Relaxed structures: BaCu2InS4

In BaCu2InS4, one In atom in 4 was replaced by Al or Ga. All runs used one cell of 32 atoms, in which the atoms and the lattice relaxed.

BaCu2InS4 (I-42m), relaxed in HISS:
{"group": "I-42m", "cell": {"a": 6.564, "c": 8.231}, "sites": [["Ba", "2a", 0, 0, 0], ["Cu", "4d", 0, 0.5, 0.25], ["In", "2b", 0, 0, 0.5], ["S", "8i", 0.207, 0.207, 0.6866]]}

BaCu2InS4 (I-42m), relaxed in HSE06:
{"group": "I-42m", "cell": {"a": 6.578, "c": 8.274}, "sites": [["Ba", "2a", 0, 0, 0], ["Cu", "4d", 0, 0.5, 0.25], ["In", "2b", 0, 0, 0.5], ["S", "8i", 0.2079, 0.2079, 0.6875]]}

Al substituting for In in BaCu2InS4 (I-42m), 1 in 4, relaxed in r2SCAN:
{"group": "I-4m2", "cell": {"a": 9.192, "c": 16.643}, "sites": [["Al", "2a", 0, 0, 0], ["Ba", "4e", 0, 0, 0.2488], ["Ba", "4f", 0, 0.5, 0.0009], ["Cu", "16j", 0.2463, 0.2475, 0.8796], ["In", "2b", 0, 0, 0.5], ["In", "2c", 0, 0.5, 0.25], ["In", "2d", 0, 0.5, 0.75], ["S", "8i", 0, 0.1977, 0.9181], ["S", "8i", 0, 0.2087, 0.406], ["S", "8i", 0, 0.2908, 0.1566], ["S", "8i", 0, 0.2914, 0.6559]]}

Al substituting for In in BaCu2InS4 (I-42m), 1 in 4, relaxed in PBEsol:
{"group": "I-4m2", "cell": {"a": 9.083, "c": 16.397}, "sites": [["Al", "2a", 0, 0, 0], ["Ba", "4e", 0, 0, 0.2484], ["Ba", "4f", 0, 0.5, 0.0009], ["Cu", "16j", 0.246, 0.248, 0.8806], ["In", "2b", 0, 0, 0.5], ["In", "2c", 0, 0.5, 0.25], ["In", "2d", 0, 0.5, 0.75], ["S", "8i", 0, 0.1997, 0.9166], ["S", "8i", 0, 0.2102, 0.4041], ["S", "8i", 0, 0.2891, 0.6544], ["S", "8i", 0, 0.2892, 0.1546]]}

Al substituting for In in BaCu2InS4 (I-42m), 1 in 4, relaxed in HISS:
{"group": "I-4m2", "cell": {"a": 9.226, "c": 16.436}, "sites": [["Al", "2a", 0, 0, 0], ["Ba", "4e", 0, 0, 0.2479], ["Ba", "4f", 0, 0.5, 0.0007], ["Cu", "16j", 0.2457, 0.248, 0.8795], ["In", "2b", 0, 0, 0.5], ["In", "2c", 0, 0.5, 0.25], ["In", "2d", 0, 0.5, 0.75], ["S", "8i", 0, 0.1967, 0.9181], ["S", "8i", 0, 0.2068, 0.4054], ["S", "8i", 0, 0.2923, 0.6565], ["S", "8i", 0, 0.2932, 0.1563]]}

Al substituting for In in BaCu2InS4 (I-42m), 1 in 4, relaxed in HSE06:
{"group": "I-4m2", "cell": {"a": 9.244, "c": 16.515}, "sites": [["Al", "2a", 0, 0, 0], ["Ba", "4e", 0, 0, 0.2479], ["Ba", "4f", 0, 0.5, 0.0009], ["Cu", "16j", 0.2457, 0.2479, 0.8798], ["In", "2b", 0, 0, 0.5], ["In", "2c", 0, 0.5, 0.25], ["In", "2d", 0, 0.5, 0.75], ["S", "8i", 0, 0.1972, 0.9181], ["S", "8i", 0, 0.2076, 0.4049], ["S", "8i", 0, 0.2915, 0.656], ["S", "8i", 0, 0.2923, 0.1559]]}

Ga substituting for In in BaCu2InS4 (I-42m), 1 in 4, relaxed in r2SCAN (doubtful: two programs disagree under PBEsol):
{"group": "I-4m2", "cell": {"a": 9.198, "c": 16.64}, "sites": [["Ba", "4e", 0, 0, 0.2488], ["Ba", "4f", 0, 0.5, 0.0012], ["Cu", "16j", 0.2465, 0.2478, 0.8791], ["Ga", "2a", 0, 0, 0], ["In", "2b", 0, 0, 0.5], ["In", "2c", 0, 0.5, 0.25], ["In", "2d", 0, 0.5, 0.75], ["S", "8i", 0, 0.1993, 0.9168], ["S", "8i", 0, 0.2086, 0.406], ["S", "8i", 0, 0.2907, 0.1566], ["S", "8i", 0, 0.2916, 0.6559]]}

Ga substituting for In in BaCu2InS4 (I-42m), 1 in 4, relaxed in PBEsol (doubtful: two programs disagree under PBEsol):
{"group": "I-4m2", "cell": {"a": 9.09, "c": 16.389}, "sites": [["Ba", "4e", 0, 0, 0.2484], ["Ba", "4f", 0, 0.5, 0.0012], ["Cu", "16j", 0.2462, 0.2482, 0.8796], ["Ga", "2a", 0, 0, 0], ["In", "2b", 0, 0, 0.5], ["In", "2c", 0, 0.5, 0.25], ["In", "2d", 0, 0.5, 0.75], ["S", "8i", 0, 0.2011, 0.9154], ["S", "8i", 0, 0.2101, 0.404], ["S", "8i", 0, 0.2892, 0.1547], ["S", "8i", 0, 0.2894, 0.6543]]}

Ga substituting for In in BaCu2InS4 (I-42m), 1 in 4, relaxed in HISS:
{"group": "I-4m2", "cell": {"a": 9.234, "c": 16.426}, "sites": [["Ba", "4e", 0, 0, 0.2479], ["Ba", "4f", 0, 0.5, 0.001], ["Cu", "16j", 0.2459, 0.2482, 0.879], ["Ga", "2a", 0, 0, 0], ["In", "2b", 0, 0, 0.5], ["In", "2c", 0, 0.5, 0.25], ["In", "2d", 0, 0.5, 0.75], ["S", "8i", 0, 0.1981, 0.917], ["S", "8i", 0, 0.2067, 0.4053], ["S", "8i", 0, 0.2925, 0.6564], ["S", "8i", 0, 0.2932, 0.1563]]}

Ga substituting for In in BaCu2InS4 (I-42m), 1 in 4, relaxed in HSE06:
{"group": "I-4m2", "cell": {"a": 9.252, "c": 16.516}, "sites": [["Ba", "4e", 0, 0, 0.248], ["Ba", "4f", 0, 0.5, 0.0011], ["Cu", "16j", 0.2461, 0.2483, 0.8791], ["Ga", "2a", 0, 0, 0], ["In", "2b", 0, 0, 0.5], ["In", "2c", 0, 0.5, 0.25], ["In", "2d", 0, 0.5, 0.75], ["S", "8i", 0, 0.1989, 0.9167], ["S", "8i", 0, 0.2074, 0.4049], ["S", "8i", 0, 0.2918, 0.656], ["S", "8i", 0, 0.2924, 0.1559]]}
